Relaxed structures: Cu2CdSnSe4

In Cu2CdSnSe4, one Sn atom in 4 was replaced by Sc or Rh. All runs used one cell of 32 atoms, in which the atoms and the lattice relaxed.

Sc substituting for Sn in Cu2CdSnSe4 (I-42m), 1 in 4, relaxed in r2SCAN:
{"group": "I-4m2", "cell": {"a": 8.239, "c": 23.082}, "sites": [["Cd", "4e", 0, 0, 0.2475], ["Cd", "4f", 0, 0.5, 0.0031], ["Cu", "16j", 0.2477, 0.2507, 0.3757], ["Sc", "2a", 0, 0, 0], ["Se", "8i", 0, 0.2428, 0.07], ["Se", "8i", 0, 0.2453, 0.5697], ["Se", "8i", 0, 0.2527, 0.3187], ["Se", "8i", 0, 0.258, 0.8213], ["Sn", "2b", 0, 0, 0.5], ["Sn", "2c", 0, 0.5, 0.25], ["Sn", "2d", 0, 0.5, 0.75]]}

Sc substituting for Sn in Cu2CdSnSe4 (I-42m), 1 in 4, relaxed in PBEsol:
{"group": "I-4m2", "cell": {"a": 8.162, "c": 22.948}, "sites": [["Cd", "4e", 0, 0, 0.2477], ["Cd", "4f", 0, 0.5, 0.0029], ["Cu", "16j", 0.2477, 0.2505, 0.3756], ["Sc", "2a", 0, 0, 0], ["Se", "8i", 0, 0.2433, 0.0704], ["Se", "8i", 0, 0.2475, 0.5706], ["Se", "8i", 0, 0.2507, 0.3197], ["Se", "8i", 0, 0.2557, 0.8222], ["Sn", "2b", 0, 0, 0.5], ["Sn", "2c", 0, 0.5, 0.25], ["Sn", "2d", 0, 0.5, 0.75]]}

Rh substituting for Sn in Cu2CdSnSe4 (I-42m), 1 in 4, relaxed in r2SCAN:
{"group": "I-4m2", "cell": {"a": 8.244, "c": 22.629}, "sites": [["Cd", "4e", 0, 0, 0.2529], ["Cd", "4f", 0, 0.5, 0.0046], ["Cu", "16j", 0.2428, 0.2482, 0.1222], ["Rh", "2a", 0, 0, 0], ["Se", "8i", 0, 0.2274, 0.0656], ["Se", "8i", 0, 0.2471, 0.5696], ["Se", "8i", 0, 0.2526, 0.82], ["Se", "8i", 0, 0.259, 0.3233], ["Sn", "2b", 0, 0, 0.5], ["Sn", "2c", 0, 0.5, 0.25], ["Sn", "2d", 0, 0.5, 0.75]]}

Rh substituting for Sn in Cu2CdSnSe4 (I-42m), 1 in 4, relaxed in PBEsol:
{"group": "I-4m2", "cell": {"a": 8.175, "c": 22.464}, "sites": [["Cd", "4e", 0, 0, 0.2535], ["Cd", "4f", 0, 0.5, 0.0052], ["Cu", "16j", 0.2438, 0.2476, 0.1224], ["Rh", "2a", 0, 0, 0], ["Se", "8i", 0, 0.2265, 0.0659], ["Se", "8i", 0, 0.2498, 0.8207], ["Se", "8i", 0, 0.25, 0.5702], ["Se", "8i", 0, 0.2574, 0.3246], ["Sn", "2b", 0, 0, 0.5], ["Sn", "2c", 0, 0.5, 0.25], ["Sn", "2d", 0, 0.5, 0.75]]}
